Crystal record: CdSnSTe (C2/m)

This crystal was modelled from PbSnSTe (C2/m; itself made from Pb2STe by substitution) by replacing Pb by Cd.

Method
We optimised the atoms and lattice with plane-wave PBE in VASP, keeping the symmetry. For comparison we relaxed it with the machine-learned potential MACE-MPA-0.

Computing times, on virtual CPUs of a shared server
Method | k-points | One run
PBE (VASP) | 9×9×5 | 4.1 min on 4 CPUs
MACE-MPA-0 | n/a | 1.4 s on 1 CPU
One run is the wall time to compute the 8-atom cell from scratch, at fixed geometry with those k-points, plus any analysis of its bands, orbitals and charges, which differs between methods.

A machine-learned potential finds that this structure, once disturbed, distorts and gains at least 24 meV per atom. The density of states is a broadened average over interpolated bands, and can be 20% or more from the value at the Fermi level itself. The orbitals' densities at the program's own Fermi level add up to more than the PBE density of states. Two such values in three are over 10% too low, and some by half. The formation energy's elemental references include the S8 molecule.

Structure
{"space_group": "C2/m (No. 12)", "abc_angstrom": [13.923, 4.23, 7.372], "angles": [90, 99.77, 90], "sites": [["S", "4i", 0.2461, 0, 0.2725], ["Sn", "4i", 0.8609, 0, 0.1272], ["Te", "2b", 0, 0.5, 0], ["Te", "2c", 0, 0, 0.5], ["Cd", "4i", 0.3614, 0, 0.6172]]}

Properties
Property | Method and value
Formation energy (eV/atom) | PBE gives −0.333, MACE-MPA-0 gives −0.357
Volume per atom (Å³) | PBE gives 26.74, MACE-MPA-0 gives 26.83
Bulk modulus (GPa) | MACE-MPA-0 gives 42
Density of states at E_F (states/eV per atom) | PBE gives 0.05

It has no band gap in PBE.

Stability
At 0 K, MACE-MPA-0 finds a vibration that is very soft or unstable.